Relaxed structures: In3Al2P3As2

Hydrostatic pressure was applied to In3Al2P3As2. The atoms and the lattice relaxed at each pressure.

In3Al2P3As2 (R3m), at 1 GPa, relaxed in r2SCAN (VASP):
{"group": "R3m", "cell": {"a": 4.087, "c": 50.241}, "sites": [["Al", "3a", 0, 0, 0.6015], ["Al", "3a", 0, 0, 0.9991], ["As", "3a", 0, 0, 0.1517], ["As", "3a", 0, 0, 0.9503], ["In", "3a", 0, 0, 0.2037], ["In", "3a", 0, 0, 0.3968], ["In", "3a", 0, 0, 0.7983], ["P", "3a", 0, 0, 0.3459], ["P", "3a", 0, 0, 0.5548], ["P", "3a", 0, 0, 0.7479]]}

In3Al2P3As2 (R3m), at 1 GPa, relaxed in PBEsol (VASP):
{"group": "R3m", "cell": {"a": 4.078, "c": 50.08}, "sites": [["Al", "3a", 0, 0, 0.0007], ["Al", "3a", 0, 0, 0.3985], ["As", "3a", 0, 0, 0.0497], ["As", "3a", 0, 0, 0.8483], ["In", "3a", 0, 0, 0.2018], ["In", "3a", 0, 0, 0.6031], ["In", "3a", 0, 0, 0.7963], ["P", "3a", 0, 0, 0.2521], ["P", "3a", 0, 0, 0.4454], ["P", "3a", 0, 0, 0.654]]}

In3Al2P3As2 (R3m), at 2 GPa, relaxed in r2SCAN (VASP):
{"group": "R3m", "cell": {"a": 4.069, "c": 50.035}, "sites": [["Al", "3a", 0, 0, 0.6015], ["Al", "3a", 0, 0, 0.9991], ["As", "3a", 0, 0, 0.1518], ["As", "3a", 0, 0, 0.9503], ["In", "3a", 0, 0, 0.2037], ["In", "3a", 0, 0, 0.3967], ["In", "3a", 0, 0, 0.7983], ["P", "3a", 0, 0, 0.3458], ["P", "3a", 0, 0, 0.5548], ["P", "3a", 0, 0, 0.7479]]}

In3Al2P3As2 (R3m), at 2 GPa, relaxed in PBEsol (VASP):
{"group": "R3m", "cell": {"a": 4.06, "c": 49.864}, "sites": [["Al", "3a", 0, 0, 0.6015], ["Al", "3a", 0, 0, 0.9993], ["As", "3a", 0, 0, 0.1517], ["As", "3a", 0, 0, 0.9503], ["In", "3a", 0, 0, 0.2037], ["In", "3a", 0, 0, 0.3968], ["In", "3a", 0, 0, 0.7982], ["P", "3a", 0, 0, 0.3459], ["P", "3a", 0, 0, 0.5546], ["P", "3a", 0, 0, 0.7479]]}

In3Al2P3As2 (R3m), at 4 GPa, relaxed in r2SCAN (VASP):
{"group": "R3m", "cell": {"a": 4.036, "c": 49.656}, "sites": [["Al", "3a", 0, 0, 0.0009], ["Al", "3a", 0, 0, 0.3984], ["As", "3a", 0, 0, 0.0497], ["As", "3a", 0, 0, 0.8482], ["In", "3a", 0, 0, 0.2018], ["In", "3a", 0, 0, 0.6034], ["In", "3a", 0, 0, 0.7963], ["P", "3a", 0, 0, 0.2521], ["P", "3a", 0, 0, 0.4451], ["P", "3a", 0, 0, 0.6542]]}

In3Al2P3As2 (R3m), at 4 GPa, relaxed in PBEsol (VASP):
{"group": "R3m", "cell": {"a": 4.026, "c": 49.47}, "sites": [["Al", "3a", 0, 0, 0.6016], ["Al", "3a", 0, 0, 0.9994], ["As", "3a", 0, 0, 0.1518], ["As", "3a", 0, 0, 0.9503], ["In", "3a", 0, 0, 0.2037], ["In", "3a", 0, 0, 0.3967], ["In", "3a", 0, 0, 0.7981], ["P", "3a", 0, 0, 0.3458], ["P", "3a", 0, 0, 0.5547], ["P", "3a", 0, 0, 0.7478]]}
